Relaxed structures: TiN

In TiN, every Ti atom was replaced by Zr, Mo or Hf. Each began in the structure of TiN, and the atoms and the lattice relaxed within its symmetry.

ZrN (Fm-3m), relaxed in optB88-vdW (CP2K):
{"group": "Fm-3m", "cell": {"a": 4.613}, "sites": [["N", "4b", 0, 0, 0.5], ["Zr", "4a", 0, 0, 0]]}

MoN (Fm-3m), unstable to distortion according to a learned potential, relaxed in optB88-vdW (CP2K):
{"group": "Fm-3m", "cell": {"a": 4.364}, "sites": [["Mo", "4a", 0, 0, 0], ["N", "4b", 0, 0, 0.5]]}

ZrN (Fm-3m), held on the lattice of TiN, relaxed in PBEsol (Quantum ESPRESSO):
{"group": "Fm-3m", "cell": {"a": 4.204}, "sites": [["N", "4b", 0, 0, 0.5], ["Zr", "4a", 0, 0, 0]]}

ZrN (Fm-3m), held on the lattice of TiN, relaxed in optB88-vdW (CP2K):
{"group": "Fm-3m", "cell": {"a": 4.251}, "sites": [["N", "4b", 0, 0, 0.5], ["Zr", "4a", 0, 0, 0]]}
